Crystal record: W7CrN8 (P3m1)

This crystal was modelled from Mo7CrN8 (P3m1; itself made from MoN by substitution) by replacing Mo by W.

Method
PBEsol: plane-wave DFT (Quantum ESPRESSO), gave the structure
SevenNet-l3i5: machine-learned potential, relaxed for itself
rSCAN: meta-GGA DFT (VASP), relaxed for itself

Computing times, on virtual CPUs of a shared server
Method | k-points | One run
PBEsol (Quantum ESPRESSO) | 6×6×6 | 3.6 min on 8 CPUs
rSCAN (VASP) | 6×6×6 | not given
SevenNet-l3i5 | n/a | 1.7 s on 1 CPU
One run is the wall time to compute the 16-atom cell from scratch, at fixed geometry with those k-points, plus any analysis of its bands, orbitals and charges, which differs between methods.

The density of states is a broadened average over interpolated bands, and can be 20% or more from the value at the Fermi level itself. The properties listed below are for a state with no moment on Cr.

Structure
Trigonal, P3m1 (No. 156), with a = 5.642 Å, c = 5.668 Å
N 3d (0.3288, 0.1644, 0.742), 3d (0.1654, 0.3307, 0.254), 1c (2/3, 1/3, 0.224), 1b (1/3, 2/3, 0.721)
Cr 1a (0, 0, 0.482)
W 3d (0.5093, 0.0186, 0.492), 3d (0.0131, 0.5065, 0.993), 1a (0, 0, 0.986)

Properties
Property | PBEsol | SevenNet-l3i5 | rSCAN
Formation energy (eV/atom) | −0.442 | −0.301 | −0.366
Volume per atom (Å³) | 9.76 | 10.04 | 9.86
Bulk modulus (GPa) | n/a | 214 | n/a
Density of states within 0.4 eV of E_F (states/eV per atom) | 0.42 | n/a | 0.37

It has no band gap in PBEsol, and the states at the Fermi level are mainly W d and Cr d.

Stability
At 0 K, SevenNet-l3i5 finds no imaginary vibration at the zone centre.